PtPbSe (Pca21)

PtPbSe was derived from PtSnSe (Pca21) by replacing Sn by Pb.

The geometry is from r2SCAN (our DFT code, 500 eV cutoff) under symmetry constraints. Values from PBEsol (our DFT code) and the machine-learned potential PET-MAD-S 1.6 follow a separate relaxation.

Computing times, on virtual CPUs of a shared AMD EPYC server
Method | k-points | One run
r2SCAN (our DFT code) | 5×5×5 | 2.4 min on 1 CPU
PBEsol (our DFT code) | 5×5×5 | 81 s on 1 CPU
HLE17 (VASP) | 5×5×5 | not given
HSE06 (our DFT code) | 3×3×3 | 2.8 min on 2 CPUs
PET-MAD-S 1.6 | n/a | under 1 s on 1 CPU
One run is the wall time to compute the 12-atom cell from scratch, at fixed geometry with those k-points, plus any analysis of its bands, orbitals and charges, which differs between methods.

The density of states is a broadened average over interpolated bands, and can be 20% or more from the value at the Fermi level itself.

Formation energy (eV/atom): r2SCAN gives −0.455, PBEsol gives −0.371, PET-MAD-S 1.6 gives −0.447
Volume per atom (Å³): r2SCAN gives 22.18, PBEsol gives 21.68, PET-MAD-S 1.6 gives 22.27
Bulk modulus (GPa): PBEsol gives 108, PET-MAD-S 1.6 gives 96
Density of states within 0.4 eV of E_F (states/eV per atom): r2SCAN gives 0.18, PBEsol gives 0.22
Shear modulus (GPa): PBEsol gives 45, PET-MAD-S 1.6 gives 45
Debye temperature from elasticity (K): PBEsol gives 229, PET-MAD-S 1.6 gives 229

It has no band gap in r2SCAN, and the states at the Fermi level are mainly Se p, Pt d and Pb p.

At 0 K, PBEsol finds no imaginary vibration at the zone centre.

The crystal is orthorhombic (Pca21). Its primitive cell in extended XYZ format, in Å:
12
Lattice="6.4452 0 0 0 6.4058 0 0 0 6.4456" pbc="T T T"
Se 0.798 0.803 2.392
Se 5.647 5.603 5.615
Se 2.425 0.803 5.615
Se 4.021 5.603 2.392
Pb 0.834 4.026 0.812
Pb 5.611 2.379 4.035
Pb 2.389 4.026 4.035
Pb 4.057 2.379 0.812
Pt 0.084 1.49 0.006
Pt 6.362 4.915 3.229
Pt 3.139 1.49 3.229
Pt 3.306 4.915 0.006